Relaxed structures: Sc2Ti2Sn2O

One point defect at a time was put into Sc2Ti2Sn2O: O vacancy; N interstitial. The perfect cell has 35 atoms. Its lattice was held, and the atoms relaxed.

Sc2Ti2Sn2O (I4/mmm), relaxed in r2SCAN+D3(BJ)-ATM:
{"group": "I4/mmm", "cell": {"a": 4.136, "c": 14.86}, "sites": [["O", "2a", 0, 0, 0], ["Sc", "4e", 0, 0, 0.1594], ["Sn", "4e", 0, 0, 0.3594], ["Ti", "4c", 0, 0.5, 0]]}

A neutral O vacancy in Sc2Ti2Sn2O (I4/mmm), 35-atom cell, relaxed in r2SCAN:
{"group": "I4/m", "cell": {"a": 9.287, "c": 14.914}, "sites": [["O", "8h", 0.098, 0.699, 0.5], ["Sc", "4e", 0, 0, 0.1637], ["Sc", "16i", 0.0969, 0.699, 0.3412], ["Sn", "4e", 0, 0, 0.3616], ["Sn", "16i", 0.0998, 0.7034, 0.1396], ["Ti", "4c", 0, 0.5, 0], ["Ti", "8h", 0.0965, 0.1954, 0], ["Ti", "8h", 0.1032, 0.1999, 0.5]]}

A neutral O vacancy in Sc2Ti2Sn2O (I4/mmm), 35-atom cell, relaxed in PBEsol:
{"group": "I4/m", "cell": {"a": 9.201, "c": 14.762}, "sites": [["O", "8h", 0.0994, 0.6989, 0.5], ["Sc", "4e", 0, 0, 0.1641], ["Sc", "16i", 0.0969, 0.6993, 0.3419], ["Sn", "4e", 0, 0, 0.3617], ["Sn", "16i", 0.0997, 0.7033, 0.1401], ["Ti", "4c", 0, 0.5, 0], ["Ti", "8h", 0.0963, 0.1952, 0], ["Ti", "8h", 0.1025, 0.2006, 0.5]]}

A neutral O vacancy in Sc2Ti2Sn2O (I4/mmm), 35-atom cell, relaxed in r2SCAN+D3(BJ)-ATM:
{"group": "I4/m", "cell": {"a": 9.249, "c": 14.86}, "sites": [["O", "8h", 0.0983, 0.6991, 0.5], ["Sc", "4e", 0, 0, 0.1641], ["Sc", "16i", 0.0971, 0.6991, 0.3408], ["Sn", "4e", 0, 0, 0.3616], ["Sn", "16i", 0.0997, 0.7033, 0.1398], ["Ti", "4c", 0, 0.5, 0], ["Ti", "8h", 0.0966, 0.1948, 0], ["Ti", "8h", 0.1032, 0.2004, 0.5]]}

A neutral N interstitial in Sc2Ti2Sn2O (I4/mmm), 35-atom cell, relaxed in r2SCAN:
36
Lattice="-8.3066 4.1533 0 4.1533 8.3066 0 -6.23 -2.0767 -7.4572" pbc="T T T"
N -6.233 -2.05 -7.435
Ti -6.285 0 -7.402
Ti -10.226 0.089 -7.362
Ti -8.312 2.143 -7.384
Ti -4.18 2.079 -7.41
Ti -12.454 2.167 -7.408
Ti -6.389 4.183 -7.36
Ti -10.327 4.254 -7.407
Ti -4.163 6.228 -7.4
O -10.377 6.34 -7.449
Ti -8.266 6.356 -7.406
O -6.252 2.108 -7.343
O -10.372 2.161 -7.341
O -6.221 6.29 -7.322
Sn -4.148 0.06 -5.327
Sn -8.333 4.223 -5.265
Sn -4.152 4.21 -5.326
Sn -8.304 8.355 -5.324
Sn -4.132 8.356 -5.267
Sc -10.398 6.311 -5.059
Sc -2.059 6.268 -5.089
Sc -10.415 2.126 -5.03
Sc -6.202 2.137 -5.03
Sc -6.223 6.284 -5.011
Sc -0.057 4.119 -2.318
Sc -8.326 4.162 -2.255
Sc -4.1 4.299 -2.319
Sc -4.131 8.401 -2.286
Sc 0.005 8.367 -2.339
O -4.171 10.425 -2.108
Sn -2.106 2.121 -2.036
Sn -5.97 2.176 -2.024
Sn -6.227 6.289 -2.015
Sn -2.045 6.306 -2.038
Sn -6.496 10.395 -2.024
Ti -4.151 10.472 -0.053

A neutral N interstitial in Sc2Ti2Sn2O (I4/mmm), 35-atom cell, relaxed in PBEsol:
36
Lattice="-8.2299 4.115 0 4.115 8.2299 0 -6.1724 -2.0575 -7.3808" pbc="T T T"
N -6.172 -2.025 -7.352
O -10.287 6.269 -7.363
Ti -6.209 0.015 -7.323
Ti -10.196 0.077 -7.276
Ti -12.338 2.145 -7.328
O -10.274 2.138 -7.285
Ti -8.233 2.12 -7.298
O -6.193 2.094 -7.287
Ti -4.14 2.082 -7.329
Ti -10.251 4.204 -7.326
Ti -6.266 4.154 -7.275
Ti -8.204 6.25 -7.324
O -6.167 6.231 -7.271
Ti -4.12 6.202 -7.321
Sn -4.112 0.06 -5.258
Sn -4.111 4.174 -5.264
Sn -8.233 8.278 -5.266
Sn -8.251 4.185 -5.211
Sn -4.097 8.276 -5.216
Sc -10.315 2.105 -4.989
Sc -6.149 2.119 -4.989
Sc -10.301 6.25 -5.012
Sc -6.168 6.228 -4.967
Sc -2.043 6.213 -5.039
Sc -0.059 4.085 -2.282
Sc -4.061 4.257 -2.279
Sc -4.097 8.31 -2.255
Sc 0.004 8.287 -2.288
Sc -8.248 4.138 -2.226
O -4.116 10.331 -2.115
Sn -2.092 2.103 -2.013
Sn -5.921 2.156 -2.019
Sn -6.173 6.231 -2.003
Sn -2.022 6.244 -2.018
Sn -6.424 10.299 -2.019
Ti -4.112 10.369 -0.053

A neutral N interstitial in Sc2Ti2Sn2O (I4/mmm), 35-atom cell, relaxed in r2SCAN+D3(BJ)-ATM:
36
Lattice="-8.2723 4.1361 0 4.1361 8.2723 0 -6.2042 -2.0681 -7.4302" pbc="T T T"
N -6.207 -2.04 -7.408
Ti -6.257 0.005 -7.374
Ti -8.277 2.133 -7.356
Ti -4.161 2.065 -7.381
Ti -12.403 2.16 -7.38
Ti -10.281 4.233 -7.378
Ti -4.145 6.208 -7.373
O -10.336 6.309 -7.423
Ti -8.236 6.328 -7.378
Ti -10.195 0.087 -7.333
O -6.223 2.102 -7.32
O -10.33 2.151 -7.317
Ti -6.355 4.168 -7.331
O -6.197 6.264 -7.298
Sn -4.131 0.059 -5.303
Sn -4.134 4.192 -5.306
Sn -8.271 8.321 -5.302
Sn -8.297 4.206 -5.244
Sn -4.115 8.322 -5.246
Sc -2.051 6.243 -5.062
Sc -10.37 2.116 -5.005
Sc -6.177 2.13 -5.004
Sc -10.354 6.284 -5.032
Sc -6.197 6.259 -4.986
Sc -0.055 4.102 -2.317
Sc -8.292 4.152 -2.255
Sc -4.083 4.28 -2.318
Sc 0.004 8.334 -2.333
Sc -4.114 8.358 -2.286
O -4.158 10.381 -2.109
Sn -2.098 2.113 -2.03
Sn -5.95 2.168 -2.02
Sn -6.201 6.262 -2.012
Sn -2.034 6.278 -2.034
Sn -6.468 10.352 -2.02
Ti -4.137 10.427 -0.052
